Computed properties of Ca2Cu2In (Immm)

Ca2Cu2In was derived from Ca2Zn2In (Immm) by replacing Zn by Cu.

r2SCAN: meta-GGA DFT, gave the structure
HSE06: hybrid DFT, relaxed for itself

Computing times, on virtual CPUs of a shared Intel Xeon server
Method | k-points | One run
r2SCAN | 11×11×11 | 3.7 min on 1 CPU
r2SCAN+SOC | 11×11×11 | 3.6 min on 2 CPUs
HSEsol | 9×9×9 | 88 s on 8 CPUs
HSE06 | 9×9×9 | 85 s on 8 CPUs
One run is the wall time to compute the 5-atom cell from scratch, at fixed geometry with those k-points, plus any analysis of its bands, orbitals and charges, which differs between methods.

The plasma energy is the unscreened one, from the bands' slopes on the Fermi surface, which was sampled on a fine grid of its own, and not on the k-mesh. It is not the plasmon's energy, which is shifted by transitions between bands. Among metals that have been measured, Drude fits to optical data mostly come within 10% of such values for simple and noble metals. They are up to about 40% lower for transition metals and their compounds, and lower still for strongly correlated ones. The mean over directions is a root mean square. The resistivity is only the part that phonons cause in a perfect, ordered crystal, by the Boltzmann equation with harmonic phonons and no thermal expansion. In tests, half of 74 compounds measured 1.1 to 2 times r2SCAN's value, or 1.2 to 2.1 times PBEsol's, in part from their defects. A quarter measured more, carbides often several times as much, and a few about a third less than was computed. The mean over directions is the inverse of the mean conductivity, and is near a polycrystal's value. HSE06 tends to make a metal's bands too wide and its moments too large, so a GGA is often nearer to measurement.

The crystal is orthorhombic (Immm). Its primitive cell in POSCAR format:
Ca2Cu2In
1.0
-2.1836 2.8568 4.4639
2.1836 -2.8568 4.4639
2.1836 2.8568 -4.4639
Ca Cu In
2 2 1
Direct
0.2982 0.2982 0
0.7018 0.7018 0
0.2841 0 0.2841
0.7159 0 0.7159
0 0.5 0.5

At 0 K, r2SCAN finds no imaginary vibration in a supercell of 320 atoms.

Property | r2SCAN | HSE06
Formation energy (eV/atom) | −0.295 | −0.286
Volume per atom (Å³) | 22.28 | 23.09
Resistivity from phonons at 300 K (mean over directions), in μΩ cm | 16.8 | n/a
Drude plasma energy (mean over directions), in eV | 4.32 | n/a

It has no band gap in r2SCAN. It has none in HSEsol or HSE06 either.